V3MnAs2 (Pm)

The starting structure is that of MnFe3P2 (Pm), with Fe replaced by V, and P replaced by As.

Method
VASP relaxed the atoms and the lattice in PBE, with PBE PAW potentials (V_pv, Mn_pv, As), a 520 eV cutoff, Gaussian smearing of 0.1 eV and 4×8×2 k-points along the computed cell's own vectors. The spins are collinear and spin–orbit coupling is left out, so no moment has an orbital part. An atom's moment is the part within a sphere round it, so the atoms' moments needn't add up to the cell's. In a test, such moments on V to Ni lay typically 0.2 to 0.4 μB from measured ordered moments.

Computing times, on virtual CPUs of a shared server
Method | k-points | Work | Runs | Total CPU time
PBE (VASP) | 4×8×2 | 1 cell of 18 atoms, relaxed | 9 | 8.1 h
A total includes any relaxation, mostly from another method's geometry, and further runs for band edges, spin states, other properties or references, whose cells and meshes can differ.

The PBE formation energy is against the pure elements, each relaxed by the same method, and has no fitted corrections. In a test on known compounds, such values lay typically 0.05 eV per atom from measured enthalpies, and over 0.18 in one case of ten. It doesn't show whether the crystal is stable against other compounds.

Structure
The crystal is monoclinic, Pm (No. 6), with a = 6.673 Å, b = 3.293 Å, c = 11.683 Å, β = 90.0°. These and the sites are of the conventional cell, and the computed one has 18 atoms.

Element | Site | Position | Spin moment in PBE (μB)
V | 1b | 0.3192, 1/2, 0.2948 | 0.55
V | 1b | 0.3014, 1/2, 0.6959 | 0.64
V | 1b | 0.8170, 1/2, 0.2076 | 0.56
V | 1a | 0.7270, 0, 0.9965 | −1.01
V | 1a | 0.2333, 0, 0.5012 | −0.86
V | 1a | 0.6331, 0, 0.6311 | −1.01
V | 1a | 0.1347, 0, 0.1313 | −0.80
V | 1a | 0.1261, 0, 0.8696 | −0.85
V | 1a | 0.6355, 0, 0.3691 | −0.80
Mn | 1b | 0.3850, 1/2, 0.9979 | 3.12
Mn | 1b | 0.8922, 1/2, 0.5009 | 3.12
Mn | 1b | 0.7982, 1/2, 0.8026 | 3.09
As | 1a | 0.0002, 0, 0.6685 | −0.03
As | 1a | 0.5076, 0, 0.1651 | −0.02
As | 1a | 0.4940, 0, 0.8313 | −0.03
As | 1a | 0.0094, 0, 0.3345 | −0.02
As | 1b | 0.9902, 1/2, 0.0025 | 0.02
As | 1b | 0.4962, 1/2, 0.4997 | 0.02

Results
Net spin moment of the 18-atom cell: PBE gives 5.24 μB
Formation energy: PBE gives −0.303 eV/atom
Volume: PBE gives 14.26 Å³ per atom

In PBE the state given has antiparallel spins that don't cancel, and no gap or one of under 0.1 eV. Its spins started with sizes of 2.5 μB on V and 4 μB on Mn. The crystal was first relaxed from a start with parallel spins, and two other patterns of signs were then tried at that geometry. Both ended with much the same moments as the first. An order that wasn't tried may lie lower. The relaxation kept the symmetry of the atoms and their starting spins. Any distortions of under 0.02 Å were then averaged out.